Relaxed structures: Ga5P4As

Films of Ga5P4As with (010) faces were cut to different thicknesses. Each has the bulk's composition, and bare surfaces. Indices refer to the conventional cell of the ordered crystal (Cm). On the cubic axes of the simpler crystal in which P and As aren't told apart, (010) is of the type {110}. The in-plane lattice was held at the bulk's, and all atoms relaxed.

Ga5P4As (Cm), relaxed in PBE (Quantum ESPRESSO):
{"group": "Cm", "cell": {"a": 13.025, "b": 3.929, "c": 9.621, "beta": 119.5}, "sites": [["As", "2a", 0.4995, 0.5, 0.2496], ["Ga", "2a", 0.105, 0.5, 0.4088], ["Ga", "2a", 0.2011, 0, 0.8017], ["Ga", "2a", 0.2942, 0.5, 0.1989], ["Ga", "2a", 0.4011, 0, 0.5988], ["Ga", "2a", 0.4986, 0.5, 0.9919], ["P", "2a", 0.1017, 0.5, 0.6544], ["P", "2a", 0.1984, 0, 0.0485], ["P", "2a", 0.3016, 0.5, 0.4518], ["P", "2a", 0.3988, 0, 0.8457]]}

The (010) surface of Ga5P4As (Cm), 3.9 Å film, relaxed in PBE (Quantum ESPRESSO):
20
Lattice="11.7804 0 0 -2.6182 9.2575 0 0 0 14.9629" pbc="T T F"
As 4.126 6.881 6.098
P 8.093 1.348 6.314
P 2.775 3.145 6.306
P 9.376 5.027 6.367
P -1.14 8.712 6.367
Ga 4.377 4.66 7.124
Ga 3.051 0.989 7.204
Ga -0.848 6.551 7.245
Ga 5.724 8.424 7.155
Ga 9.622 2.865 7.262
Ga 6.352 1.923 7.718
Ga 2.423 7.494 7.701
Ga 11.576 0.031 7.839
Ga 1.143 3.795 7.807
Ga 7.632 5.618 7.759
P 4.795 0.398 8.596
P 6.059 4.083 8.596
P 0.894 5.977 8.649
P 7.356 7.774 8.657
As -0.455 2.252 8.865

The (010) surface of Ga5P4As (Cm), 5.9 Å film, relaxed in PBE (Quantum ESPRESSO):
30
Lattice="11.7804 0 0 -2.6182 9.2575 0 0 0 16.9259" pbc="T T F"
As 3.9 6.951 6.192
P 7.818 1.41 6.305
P 2.632 3.213 6.304
P 9.129 5.137 6.31
P -1.291 8.768 6.307
Ga 9.563 2.889 6.826
Ga 4.415 4.642 6.84
Ga 5.734 8.443 6.843
Ga 3.082 0.975 6.864
Ga -0.838 6.53 6.863
P 4.757 0.402 8.463
Ga 6.748 1.775 8.463
As -0.47 2.254 8.463
Ga 1.595 3.651 8.463
P 6.071 4.089 8.463
Ga 8.04 5.495 8.463
P 0.843 5.95 8.463
Ga 2.814 7.342 8.463
P 7.377 7.815 8.463
Ga -2.372 9.116 8.463
Ga 3.082 0.975 10.062
Ga 9.563 2.889 10.1
Ga 4.415 4.642 10.086
Ga -0.838 6.53 10.063
Ga 5.734 8.443 10.082
P 7.818 1.41 10.62
P 2.632 3.213 10.622
P 9.129 5.137 10.616
P -1.291 8.768 10.618
As 3.9 6.951 10.734

The (010) surface of Ga5P4As (Cm), 7.9 Å film, relaxed in PBE (Quantum ESPRESSO):
40
Lattice="11.7804 0 0 -2.6182 9.2575 0 0 0 18.8888" pbc="T T F"
As 3.909 6.946 6.158
P 7.816 1.403 6.305
P 2.63 3.223 6.3
P 9.115 5.135 6.299
P -1.289 8.773 6.294
Ga 9.517 2.904 6.912
Ga 4.369 4.664 6.944
Ga 5.684 8.45 6.943
Ga 3.029 1.003 6.966
Ga -0.9 6.549 6.952
Ga 2.703 7.385 8.309
Ga -2.467 9.152 8.34
Ga 6.67 1.799 8.368
Ga 1.494 3.696 8.351
Ga 7.96 5.511 8.363
P 4.696 0.432 8.516
As -0.53 2.274 8.501
P 6.02 4.102 8.522
P 0.774 5.978 8.499
P 7.33 7.824 8.508
P 7.973 1.35 10.39
P 2.749 3.195 10.381
P 9.277 5.061 10.373
As 4.051 6.903 10.388
P -1.179 8.731 10.366
Ga 3.379 0.882 10.526
Ga 4.733 4.523 10.549
Ga -0.529 6.428 10.521
Ga 6.075 8.325 10.538
Ga 9.902 2.757 10.579
Ga 11.568 0.035 11.945
Ga 6.3 1.921 11.937
Ga 1.103 3.821 11.946
Ga 7.61 5.632 11.923
Ga 2.318 7.533 11.977
P 4.534 0.507 12.59
P 5.911 4.145 12.595
P 0.616 6.032 12.584
P 7.212 7.852 12.588
As 11.109 2.318 12.73
